Relaxed structures: AgZn3InS5

In AgZn3InS5, one Zn atom in 12 (site 1 of 6) was replaced by Mg or Cd. All runs used one cell of 40 atoms, in which the atoms and the lattice relaxed.

AgZn3InS5 (P1), relaxed in r2SCAN+D4:
40
Lattice="6.4016 -6.7571 -0.0073 6.4168 6.7625 0.0057 0.0092 3.3889 9.7855" pbc="T T T"
S 5.516 -4.369 0.125
Zn 3.2 2.31 0.067
Zn 9.609 2.312 0.066
S 5.524 2.391 0.131
In 3.198 -1.097 1.929
In 9.607 -1.094 1.928
Zn 6.355 -3.386 2.05
S 8.73 -3.436 2.01
S 8.738 3.324 2.017
S 5.662 -1.171 2.101
Zn 6.362 3.374 2.056
S 5.67 5.589 2.107
S 2.315 0.101 3.873
S 8.724 0.104 3.872
S 5.544 2.221 3.904
S 11.953 2.223 3.904
Zn 6.391 0.04 3.951
Zn 3.199 2.247 3.968
Zn 9.608 2.25 3.967
Zn 6.399 6.799 3.957
Zn 6.431 -3.432 5.773
S 5.735 -1.192 5.814
S 2.329 3.232 5.84
S 8.738 3.235 5.84
Zn 6.439 3.328 5.779
S 5.743 5.568 5.82
Ag 3.209 -1.17 5.904
Ag 9.618 -1.167 5.903
Zn 3.195 2.286 7.742
S 5.52 2.332 7.668
Zn 9.604 2.289 7.741
S 11.929 2.335 7.667
In 6.404 0.045 7.841
In 6.411 6.804 7.848
S 8.867 0.092 7.989
S 8.874 6.851 7.996
S 2.543 3.48 9.663
S 8.952 3.482 9.662
Ag 0.025 3.394 9.77
Ag 6.434 3.397 9.769

Mg substituting for Zn (site 1 of 6) in AgZn3InS5 (P1), 1 in 12, relaxed in HSE06:
40
Lattice="6.4647 -6.8558 -0.0067 6.4711 6.8528 0.0049 0.007 3.4352 9.8899" pbc="T T T"
Ag 6.484 0.009 0.024
S 5.575 -4.424 0.089
Zn 3.223 2.332 0.062
Zn 9.694 2.335 0.055
S 5.575 2.411 0.119
S 8.822 -3.47 2.026
Zn 6.408 -3.442 2.043
In 3.226 -1.115 1.953
In 9.696 -1.118 1.951
S 8.822 3.387 2.024
S 5.694 -1.204 2.138
Zn 6.414 3.426 2.055
S 5.698 5.655 2.123
S 2.342 0.101 3.889
S 8.806 0.085 3.895
S 12.043 2.21 3.885
S 5.617 2.268 3.937
Zn 6.448 0.059 3.98
Zn 3.246 2.272 4.004
Zn 9.676 2.261 3.991
Zn 6.452 6.871 3.986
Mg 6.469 -3.455 5.843
S 5.766 -1.113 5.894
S 2.413 3.261 5.909
S 8.836 3.258 5.907
Zn 6.507 3.378 5.852
S 5.808 5.651 5.897
Ag 3.204 -1.195 5.957
Ag 9.707 -1.193 5.957
Zn 3.245 2.304 7.84
Zn 9.677 2.29 7.848
S 12.023 2.299 7.811
S 5.596 2.371 7.775
In 6.462 0.081 7.93
In 6.465 6.877 7.941
S 8.927 0.07 8.072
S 8.935 6.938 8.08
S 2.572 3.511 9.788
S 9.036 3.515 9.792
Ag 6.488 -3.396 9.882

Mg substituting for Zn (site 1 of 6) in AgZn3InS5 (P1), 1 in 12, relaxed in PBEsol:
40
Lattice="6.3972 -6.7653 -0.0053 6.4023 6.7612 0.0027 0.006 3.3871 9.7574" pbc="T T T"
Ag 0.03 0.03 0.004
Ag 6.426 0.006 0.032
S 5.515 -4.398 0.106
Zn 3.19 2.3 0.06
S 5.512 2.342 0.137
Zn 9.595 2.303 0.052
In 3.192 -1.103 1.928
In 9.595 -1.106 1.925
S 8.718 -3.455 2.002
Zn 6.344 -3.404 2.02
S 8.717 3.312 1.997
Zn 6.349 3.376 2.027
S 5.662 -1.185 2.091
S 5.667 5.585 2.069
S 11.9 2.164 3.823
S 2.314 0.096 3.879
Zn 6.382 0.063 3.919
S 8.71 0.076 3.886
Zn 3.214 2.238 3.947
S 5.553 2.237 3.884
Zn 9.567 2.227 3.936
Zn 6.385 6.775 3.926
Mg 6.401 -3.404 5.764
S 5.664 -1.085 5.794
S 2.408 3.24 5.828
S 8.742 3.234 5.826
Zn 6.436 3.331 5.768
S 5.718 5.563 5.793
Ag 3.168 -1.181 5.88
Ag 9.614 -1.172 5.88
Zn 3.219 2.273 7.732
Zn 9.571 2.261 7.74
S 11.885 2.291 7.741
S 5.538 2.38 7.689
In 6.395 0.086 7.829
In 6.397 6.779 7.836
S 8.862 0.058 7.942
S 8.869 6.837 7.951
S 2.517 3.47 9.633
S 8.911 3.476 9.639

Mg substituting for Zn (site 1 of 6) in AgZn3InS5 (P1), 1 in 12, relaxed in r2SCAN:
40
Lattice="6.4418 -6.8182 -0.0075 6.4493 6.8163 0.0048 0.0065 3.4171 9.8407" pbc="T T T"
Ag 0.026 0.027 0.002
Ag 6.47 0.006 0.029
S 5.549 -4.402 0.103
Zn 3.213 2.321 0.067
Zn 9.663 2.326 0.058
S 5.549 2.392 0.135
In 3.215 -1.112 1.939
In 9.662 -1.114 1.936
S 8.782 -3.469 2.018
Zn 6.388 -3.429 2.039
S 8.782 3.351 2.017
S 5.687 -1.202 2.13
Zn 6.395 3.403 2.05
S 5.693 5.621 2.112
S 2.328 0.105 3.88
S 8.768 0.086 3.887
S 11.99 2.189 3.859
S 5.591 2.253 3.916
Zn 6.426 0.064 3.957
Zn 9.639 2.245 3.969
Zn 3.236 2.256 3.983
Zn 6.432 6.834 3.963
Mg 6.443 -3.433 5.806
Zn 6.483 3.358 5.813
Ag 3.189 -1.191 5.933
Ag 9.683 -1.181 5.933
S 5.736 -1.099 5.853
S 2.408 3.245 5.874
S 8.798 3.237 5.872
S 5.789 5.614 5.853
S 5.572 2.383 7.732
Zn 3.239 2.299 7.793
Zn 9.643 2.284 7.803
S 11.971 2.3 7.776
In 6.44 0.089 7.894
In 6.444 6.839 7.905
S 8.91 0.076 8.035
S 8.918 6.91 8.045
S 2.562 3.502 9.721
S 9.003 3.509 9.725

Mg substituting for Zn (site 1 of 6) in AgZn3InS5 (P1), 1 in 12, relaxed in r2SCAN+D4:
40
Lattice="6.4174 -6.7894 -0.0078 6.4256 6.7882 0.0046 0.0063 3.403 9.801" pbc="T T T"
Ag 0.028 0.027 0.001
Ag 6.448 0.004 0.031
S 5.528 -4.386 0.104
Zn 3.202 2.311 0.068
Zn 9.627 2.316 0.059
S 5.528 2.379 0.136
In 3.203 -1.109 1.931
In 9.627 -1.11 1.927
S 8.748 -3.457 2.01
Zn 6.367 -3.416 2.032
S 8.749 3.335 2.009
Zn 6.374 3.389 2.042
S 5.669 -1.196 2.121
S 5.675 5.598 2.101
S 11.944 2.18 3.844
S 2.319 0.104 3.868
Zn 6.402 0.065 3.941
S 8.735 0.085 3.874
S 5.569 2.244 3.899
Zn 6.409 6.807 3.947
Zn 3.224 2.248 3.966
Zn 9.604 2.236 3.952
Mg 6.417 -3.417 5.781
S 5.71 -1.095 5.828
S 2.396 3.234 5.849
S 8.764 3.226 5.847
Zn 6.457 3.345 5.787
S 5.764 5.59 5.827
Ag 3.176 -1.186 5.911
Ag 9.646 -1.174 5.911
S 11.926 2.295 7.744
S 5.55 2.378 7.702
Zn 3.226 2.29 7.76
Zn 9.606 2.276 7.769
In 6.415 0.09 7.863
In 6.42 6.81 7.873
S 8.878 0.075 8.002
S 8.888 6.881 8.011
S 2.551 3.488 9.679
S 8.967 3.495 9.683

Cd substituting for Zn (site 1 of 6) in AgZn3InS5 (P1), 1 in 12, relaxed in HSE06:
40
Lattice="6.4786 -6.8683 -0.0075 6.4887 6.8688 0.0054 0.0076 3.4433 9.9007" pbc="T T T"
Ag 0.027 0.037 0.031
Ag 6.506 0.001 0.046
S 5.585 -4.429 0.072
Zn 3.229 2.335 0.065
Zn 9.72 2.345 0.052
S 5.582 2.399 0.126
Zn 6.42 -3.452 2.028
S 8.837 -3.474 2.027
In 3.233 -1.118 1.956
In 9.717 -1.121 1.952
Zn 6.431 3.43 2.048
S 8.839 3.402 2.02
S 5.701 -1.216 2.148
S 5.706 5.651 2.127
S 12.04 2.176 3.827
S 2.342 0.11 3.884
S 8.818 0.079 3.895
S 5.643 2.278 3.932
Zn 6.463 0.067 3.976
Zn 3.271 2.272 3.996
Zn 9.679 2.261 3.984
Zn 6.47 6.873 3.98
Cd 6.503 -3.465 5.839
S 5.733 -1.053 5.893
S 2.517 3.295 5.914
S 8.862 3.26 5.911
Zn 6.528 3.384 5.858
S 5.847 5.668 5.906
Ag 3.167 -1.193 5.964
Ag 9.763 -1.144 5.965
S 5.624 2.391 7.794
In 6.477 0.094 7.934
Zn 3.273 2.306 7.858
Zn 9.686 2.292 7.863
S 12.028 2.282 7.891
In 6.48 6.883 7.965
S 8.94 0.07 8.084
S 8.951 6.965 8.095
S 2.581 3.519 9.798
S 9.056 3.531 9.807

Cd substituting for Zn (site 1 of 6) in AgZn3InS5 (P1), 1 in 12, relaxed in PBEsol:
40
Lattice="6.4036 -6.773 -0.0049 6.4126 6.7726 0.0014 0.0063 3.3906 9.7715" pbc="T T T"
Ag 0.037 0.037 0.038
Ag 6.438 -0.002 0.045
Zn 9.608 2.311 0.048
S 5.519 -4.404 0.094
Zn 3.191 2.302 0.061
S 5.514 2.33 0.143
In 3.194 -1.104 1.93
In 9.603 -1.107 1.926
S 8.725 -3.459 2.004
Zn 6.35 -3.411 2.009
S 8.726 3.32 1.993
Zn 6.358 3.374 2.022
S 5.665 -1.193 2.096
S 5.669 5.578 2.075
S 11.889 2.138 3.775
S 2.312 0.107 3.878
Zn 6.388 0.062 3.92
S 8.713 0.074 3.89
Zn 3.232 2.241 3.943
S 5.571 2.241 3.885
Zn 9.562 2.23 3.936
Zn 6.394 6.776 3.922
Cd 6.431 -3.424 5.763
S 5.629 -1.051 5.796
S 8.757 3.241 5.833
S 2.496 3.276 5.835
Zn 6.448 3.334 5.777
S 5.749 5.576 5.803
Ag 3.13 -1.172 5.889
Ag 9.66 -1.123 5.888
S 5.556 2.389 7.707
In 6.402 0.087 7.833
Zn 3.236 2.275 7.751
Zn 9.57 2.264 7.753
S 11.882 2.282 7.811
In 6.403 6.784 7.861
S 8.869 0.058 7.956
S 8.877 6.857 7.965
S 2.52 3.474 9.646
S 8.919 3.487 9.655

Cd substituting for Zn (site 1 of 6) in AgZn3InS5 (P1), 1 in 12, relaxed in r2SCAN:
40
Lattice="6.4583 -6.831 -0.0093 6.4655 6.8288 0.0064 0.0063 3.4259 9.8498" pbc="T T T"
Ag 0.036 0.041 0.035
S 5.559 -4.409 0.085
Ag 6.492 -0.005 0.052
Zn 3.219 2.322 0.069
Zn 9.688 2.332 0.054
S 5.555 2.377 0.139
In 3.221 -1.114 1.944
In 9.684 -1.119 1.937
S 8.801 -3.478 2.019
Zn 6.403 -3.439 2.022
Zn 6.412 3.405 2.04
S 8.801 3.36 2.013
S 5.692 -1.216 2.141
S 5.696 5.614 2.116
S 11.99 2.152 3.799
S 2.327 0.117 3.875
S 8.779 0.08 3.885
S 5.621 2.263 3.911
Zn 6.441 0.069 3.953
Zn 9.644 2.242 3.964
Zn 3.263 2.257 3.975
Zn 6.448 6.832 3.957
Cd 6.482 -3.445 5.799
Zn 6.503 3.362 5.82
Ag 3.152 -1.188 5.937
Ag 9.739 -1.129 5.937
S 5.702 -1.042 5.853
S 8.825 3.237 5.876
S 2.513 3.282 5.879
S 5.826 5.628 5.863
Zn 3.265 2.301 7.812
Zn 9.653 2.285 7.816
S 5.598 2.398 7.751
In 6.456 0.099 7.895
S 11.977 2.281 7.855
In 6.457 6.845 7.926
S 8.924 0.074 8.045
S 8.933 6.932 8.056
S 2.57 3.51 9.733
S 9.022 3.522 9.74

Cd substituting for Zn (site 1 of 6) in AgZn3InS5 (P1), 1 in 12, relaxed in r2SCAN+D4:
40
Lattice="6.4316 -6.7995 -0.0047 6.442 6.8004 0.0032 0.0082 3.4054 9.8198" pbc="T T T"
Ag 0.038 0.041 0.035
S 5.538 -4.39 0.091
Ag 6.468 -0.005 0.055
Zn 3.207 2.312 0.069
Zn 9.651 2.324 0.055
S 5.536 2.365 0.141
In 3.209 -1.111 1.937
In 9.648 -1.115 1.931
S 8.763 -3.461 2.015
Zn 6.379 -3.428 2.024
S 8.765 3.346 2.005
Zn 6.389 3.387 2.036
S 5.674 -1.211 2.134
S 5.682 5.591 2.105
S 11.938 2.139 3.791
S 2.32 0.113 3.868
Zn 6.417 0.068 3.942
S 8.747 0.078 3.878
S 5.595 2.25 3.901
Zn 6.426 6.802 3.944
Zn 3.249 2.249 3.96
Zn 9.605 2.235 3.95
Cd 6.455 -3.431 5.782
S 5.676 -1.038 5.835
Zn 6.477 3.345 5.801
S 5.803 5.602 5.841
Ag 3.138 -1.185 5.922
Ag 9.702 -1.123 5.922
S 8.791 3.224 5.858
S 2.504 3.268 5.859
S 5.58 2.389 7.73
Zn 3.254 2.289 7.786
Zn 9.616 2.275 7.791
S 11.933 2.274 7.832
In 6.433 0.096 7.876
In 6.435 6.81 7.902
S 8.895 0.071 8.024
S 8.905 6.902 8.031
S 2.56 3.487 9.699
S 8.988 3.502 9.708
